Relaxed structures: LaYTa2O8

In LaYTa2O8, one Ta atom in 4 (site 1 of 2) was replaced by Nb or W. All runs used one cell of 24 atoms, in which the atoms and the lattice relaxed.

Nb substituting for Ta (site 1 of 2) in LaYTa2O8 (P2), 1 in 4, relaxed in PBEsol (VASP):
24
Lattice="4.5713 0 5.3256 -5.1951 5.5463 0.017 -5.1951 -5.5463 0.017" pbc="T T T"
Y -5.195 -4.239 0.017
Ta -7.788 -1.737 0.026
Y -5.195 1.294 0.017
O -6.597 -0.466 0.742
O -1.4 -0.469 0.711
O -3.927 -2.459 1.279
O -3.911 3.091 1.3
O -6.763 2.407 1.377
O -1.561 2.402 1.359
O -4.096 -5.01 1.879
O -4.094 0.526 1.868
Nb -2.909 -3.839 2.68
La -5.495 -1.302 2.688
La -0.324 -1.302 2.672
Ta -2.909 1.728 2.68
O -1.723 -5.01 3.481
O -1.724 0.526 3.492
O -4.258 2.402 4
O 0.944 2.407 3.983
O -1.892 -2.459 4.081
O -1.907 3.091 4.059
O -4.419 -0.469 4.649
O 0.778 -0.466 4.618
Ta 1.969 -1.737 5.333

W substituting for Ta (site 1 of 2) in LaYTa2O8 (P2), 1 in 4, spin-polarized, relaxed in PBEsol (VASP):
24
Lattice="4.5687 0 5.3381 -5.1889 5.5391 0.0142 -5.1889 -5.5391 0.0142" pbc="T T T"
Y -5.189 -4.233 0.014
Ta -7.766 -1.735 0.036
Y -5.189 1.282 0.014
O -6.573 -0.472 0.743
O -1.402 -0.471 0.697
O -3.919 -2.462 1.273
O -3.915 3.08 1.29
O -6.761 2.381 1.388
O -1.557 2.402 1.37
O -4.083 0.52 1.866
O 1.07 0.564 1.894
W -2.905 -3.793 2.683
La -5.477 -1.296 2.701
La -0.332 -1.296 2.665
Ta -2.905 1.724 2.683
O -1.726 0.52 3.5
O -6.879 0.564 3.472
O -4.252 2.402 3.997
O 0.952 2.381 3.979
O -1.89 -2.462 4.094
O -1.894 3.08 4.076
O 0.764 -0.472 4.624
O -4.407 -0.471 4.669
Ta 1.957 -1.735 5.331
